Crystal record: Na2ZrF6 (P-62m)

The starting structure is a calculated one from the Alexandria database (agm002148665).

The geometry is from r2SCAN (our DFT code, 500 eV cutoff) under symmetry constraints. Single-point runs followed with the hybrid HSE06 (VASP) and RPA@r2SCAN (VASP). Values from PBEsol (our DFT code) follow a separate relaxation.

Computing times, on virtual CPUs of a shared AMD EPYC server
Method | k-points | One run
r2SCAN (our DFT code) | 5×5×8 | 29 s on 1 CPU
PBEsol (our DFT code) | 5×5×8 | 17 s on 1 CPU
r2SCAN+D3(BJ)-ATM (our DFT code) | 5×5×8 | 14 s on 1 CPU
TASK (VASP) | 5×5×8 | not given
HSE06 (VASP) | 3×3×4 | not given
HSE03 (our DFT code) | 3×3×4 | 35 s on 1 CPU
RPA@r2SCAN (VASP) | n/a | not given
HSE06+BSE (VASP) | 4×4×6 | not given
One run is the wall time to compute the 9-atom cell from scratch, at fixed geometry with those k-points, plus any analysis of its bands, orbitals and charges, which differs between methods. The time of a method with +BSE in its name includes its semilocal bands and screening, but not the run whose gap it borrows. The RPA's time for a cell covers about twenty starts of its program, on the primitive cell and several k-meshes, which count as one run.

The RPA's numerical error is about 5 meV per atom in a crystal with a clear gap and 15 in one without, or at times three times that, so it doesn't resolve smaller differences.

The crystal is hexagonal (P-62m). Its primitive cell in POSCAR format:
Na2ZrF6
1.0
5.8235 0 0
-2.9117 5.0433 0
0 0 3.4313
F Na Zr
6 2 1
Direct
0.2415 0 0
0.7585 0.7585 0
0 0.2415 0
0.6436 0 0.5
0.3564 0.3564 0.5
0 0.6436 0.5
0.3333 0.6667 0
0.6667 0.3333 0
0 0 0.5

At 0 K, r2SCAN finds no imaginary vibration at the zone centre.

Band gap (eV): r2SCAN gives 7.43, HSE06 gives 9.02, PBEsol gives 6.81
Formation energy (eV/atom): r2SCAN gives −3.630, PBEsol gives −3.351, RPA@r2SCAN gives −3.531
Volume per atom (Å³): r2SCAN gives 11.20, PBEsol gives 11.32
Mean static permittivity: r2SCAN gives 9.5, PBEsol gives 10.4
Bulk modulus (GPa): PBEsol gives 63
Harmonic-mean electron mass (m_e): r2SCAN gives 1.898, PBEsol gives 1.802
Long-wavelength refractive index: r2SCAN gives 1.53, PBEsol gives 1.56
Shear modulus (GPa): PBEsol gives 29
Debye temperature from elasticity (K): PBEsol gives 392

In r2SCAN the gap is indirect; the valence edge is mainly F p; the conduction edge is mainly Zr d. Excitons were added by the Bethe-Salpeter equation (HSE06+BSE, in VASP), on PBEsol bands moved rigidly to the gap of HSE06. In tests, such excitons' binding energies lay up to 35% above those of published calculations. The ions are held still. In a polar crystal their screening weakens the real binding, at times severalfold if it is well under 1 eV. The equation's k-mesh and limited bands can put its refractive index 5% off, or 10% near the absorption edge. HSE06's gap is often 1 to 3 eV too narrow in a wide-gap crystal, and about 1 eV in a thin film, which puts the excitons too low by as much, and an index up to 15% too high. In HSE06+BSE, the lowest direct exciton's binding energy is 2.56 eV, the lowest bright exciton's energy is 7.39 eV and the mean refractive index at 589 nm is 1.62. The binding energy counts from the smallest direct gap, and that exciton is dark or weak.